Computed properties of Nb2VB4 (Immm)

This crystal was built from Ta2VB4 (Immm) by replacing Ta by Nb.

Method
r2SCAN: meta-GGA DFT (our DFT code), gave the structure
HSEsol: hybrid DFT (our DFT code), relaxed for itself
PBEsol: plane-wave DFT (our DFT code), relaxed for itself
RPA@r2SCAN: random-phase approximation (VASP), at the r2SCAN geometry

Computing times, on virtual CPUs of a shared AMD EPYC server
Method | k-points | One run
r2SCAN (our DFT code) | 13×13×13 | 1.8 min on 1 CPU
PBEsol (our DFT code) | 13×13×13 | 62 s on 1 CPU
SCAN (VASP) | 13×13×13 | not given
HSEsol (our DFT code) | 11×11×11 | 36 s on 8 CPUs
RPA@r2SCAN (VASP) | n/a | not given
One run is the wall time to compute the 7-atom cell from scratch, at fixed geometry with those k-points, plus any analysis of its bands, orbitals and charges, which differs between methods. The RPA's time for a cell covers about twenty starts of its program, on the primitive cell and several k-meshes, which count as one run.

The RPA's numerical error is about 5 meV per atom in a crystal with a clear gap and 15 in one without, or at times three times that, so it doesn't resolve smaller differences. HSEsol tends to make a metal's bands too wide and its moments too large, so a GGA is often nearer to measurement. HSEsol is HSE06's screened hybrid on PBEsol in place of PBE. The density of states is a broadened average over interpolated bands, and can be 20% or more from the value at the Fermi level itself.

Structure
The crystal is orthorhombic (Immm). Its primitive cell in fractional coordinates:
a, b, c = 3.09, 3.23, 7.295 Å; α, β, γ = 102.79°, 102.23°, 90°
B 0.6278 0.6278 0.2555
B 0.3722 0.3722 0.7445
B 0.0615 0.5615 0.1231
B 0.9385 0.4385 0.8769
V 0.5 0 0
Nb 0.8166 0.8166 0.6332
Nb 0.1834 0.1834 0.3668

Properties
Property | Method and value
Formation energy (eV/atom) | r2SCAN gives −0.780, PBEsol gives −0.789, RPA@r2SCAN gives −0.756
Volume per atom (Å³) | r2SCAN gives 9.90, HSEsol gives 9.62, PBEsol gives 9.75
Bulk modulus (GPa) | PBEsol gives 282
Density of states at E_F (states/eV per atom) | r2SCAN gives 0.36, HSEsol gives 0.28, PBEsol gives 0.37
Shear modulus (GPa) | PBEsol gives 213
Debye temperature from elasticity (K) | PBEsol gives 860

It has no band gap in r2SCAN, and the states at the Fermi level are mainly V d and Nb d. It has none in HSEsol either.

Stability
At 0 K, r2SCAN finds no imaginary vibration at the zone centre.